Tetragonal Y2PdMn3Sn4 from first principles

Y2PdMn3Sn4 was built from Y2PdCu3Ga4 (P-4m2) by replacing Cu by Mn, then replacing Ga by Sn.

How was it computed?
r2SCAN: meta-GGA DFT (our DFT code), gave the structure
HSE06: hybrid DFT (our DFT code), relaxed for itself

Computing times, on virtual CPUs of a shared AMD EPYC server
Method | k-points | One run
r2SCAN (our DFT code) | 9×9×3 | 3.7 min on 1 CPU
r2SCAN (our DFT code, second run) | 9×9×3 | 2.4 min on 1 CPU
HSE06 (our DFT code) | 9×9×3 | 2.2 min on 16 CPUs
HSE12 (our DFT code) | 9×9×3 | 4.5 min on 16 CPUs
PBEsol+DMFT (w2dynamics) | 8×8×4 | not given
One run is the wall time to compute the 10-atom cell from scratch, at fixed geometry with those k-points, plus any analysis of its bands, orbitals and charges, which differs between methods. DMFT's k-points and times are for primitive cells, which can have fewer atoms, and one run covers its bands and all the iterations of its loop.

r2SCAN tends to overstate a metal's moments. The formation energy's elemental references include antiferromagnetic fcc Mn. HSE06 tends to make a metal's bands too wide and its moments too large, so a GGA is often nearer to measurement. Bulk Y2PdMn3Sn4 was computed with parallel spins. At its relaxed geometry under PBEsol, the lower of two antiparallel starts ends within 15 meV per magnetic atom, so the true order is left open.

Where are the atoms?
data_Y2PdMn3Sn4
_symmetry_space_group_name_H-M 'P-4m2'
_symmetry_Int_Tables_number 115
_cell_length_a 4.359
_cell_length_b 4.359
_cell_length_c 11.812
_cell_angle_alpha 90
_cell_angle_beta 90
_cell_angle_gamma 90
loop_
_atom_site_label
_atom_site_fract_x
_atom_site_fract_y
_atom_site_fract_z
Mn1 0.5 0.5 0
Mn2 0.5 0 0.3592
Sn1 0.5 0.5 0.5
Sn2 0 0 0.5
Sn3 0.5 0 0.139
Y1 0 0.5 0.2317
Pd1 0 0 0

What is known of its stability?
At 0 K, PBEsol in our DFT code finds no imaginary vibration at the zone centre, though the machine-learned potential PET-OMat-S finds it unstable, with imaginary vibration in a supercell of 40 atoms (down to 44i cm⁻¹).

What does the calculation predict?
Property | Method and value
Formation energy (eV/atom) | r2SCAN gives −0.357, HSE06 gives −0.393
Spin moment per atom (μB) | r2SCAN gives 1.23, HSE06 gives 1.34
Volume per atom (Å³) | r2SCAN gives 22.44, HSE06 gives 23.34
Bulk modulus (GPa) | r2SCAN gives 62

It has no band gap in r2SCAN. It has none in HSE06 or HSE12 either. PBEsol in our DFT code disagrees on the formation energy, giving −0.204 eV/atom. The machine-learned potential PET-OMat-S disagrees on the formation energy, giving −0.236 eV/atom. OFR2 in the program VASP has no result, as it failed a test of convergence. Dynamical mean-field theory (PBEsol+DMFT in w2dynamics; U = 6 eV and J = 0.76 eV on Mn d; U = 5.1 eV and J = 0.7 eV on Pd d) describes the paramagnet at 600 K. Such results depend on U and J. The paramagnet is a bad metal, in which d electrons of Mn scatter too strongly to form quasiparticles, so it has no mass enhancement. It has unscreened d moments of up to 3.6 μB.